Relaxed structures: InGa2AlSb4

In InGa2AlSb4, one Sb atom in 16 (next to 2 Ga and 2 In) was replaced by Ge or Te. All runs used one cell of 32 atoms, in which the atoms and the lattice relaxed.

InGa2AlSb4 (Pmm2), relaxed in PBEsol (VASP):
{"group": "Pmm2", "cell": {"a": 4.399, "b": 8.798, "c": 6.242}, "sites": [["Al", "1a", 0, 0, 0.5], ["Ga", "2h", 0.5, 0.244, 0], ["In", "1b", 0, 0.5, 0.5005], ["Sb", "1c", 0.5, 0, 0.2546], ["Sb", "1d", 0.5, 0.5, 0.2262], ["Sb", "2g", 0, 0.2399, 0.7593]]}

Ge substituting for Sb (next to 2 Ga and 2 In) in InGa2AlSb4 (Pmm2), 1 in 16, relaxed in PBEsol (VASP):
{"group": "Fmm2", "cell": {"a": 17.498, "b": 17.512, "c": 12.433}, "sites": [["Al", "16e", 0.25, 0.1245, 0.6254], ["Ga", "8d", 0.1195, 0, 0.883], ["Ga", "8d", 0.129, 0, 0.3744], ["Ga", "16e", 0.1272, 0.25, 0.8743], ["Ge", "4a", 0, 0, 0.9864], ["In", "8c", 0, 0.116, 0.1172], ["In", "8c", 0, 0.1256, 0.6264], ["Sb", "4a", 0, 0, 0.4879], ["Sb", "8b", 0.25, 0.25, 0.0021], ["Sb", "8c", 0, 0.2482, 0.9898], ["Sb", "8d", 0.2479, 0, 0.0012], ["Sb", "16e", 0.1282, 0.1249, 0.253], ["Sb", "16e", 0.1299, 0.1235, 0.7567]]}

Te substituting for Sb (next to 2 Ga and 2 In) in InGa2AlSb4 (Pmm2), 1 in 16, relaxed in PBEsol (VASP):
{"group": "Fmm2", "cell": {"a": 17.599, "b": 17.75, "c": 12.522}, "sites": [["Al", "16e", 0.1253, 0.2496, 0.1246], ["Ga", "8c", 0, 0.1276, 0.3738], ["Ga", "8c", 0, 0.133, 0.8784], ["Ga", "16e", 0.2497, 0.1286, 0.3745], ["In", "8d", 0.1254, 0, 0.1253], ["In", "8d", 0.1289, 0, 0.6203], ["Sb", "4a", 0, 0, 0.2622], ["Sb", "8b", 0.25, 0.25, 0.2478], ["Sb", "8c", 0, 0.2489, 0.2464], ["Sb", "8d", 0.2498, 0, 0.7642], ["Sb", "16e", 0.1243, 0.1311, 0.4952], ["Sb", "16e", 0.126, 0.1296, 0.9962], ["Te", "4a", 0, 0, 0.7631]]}
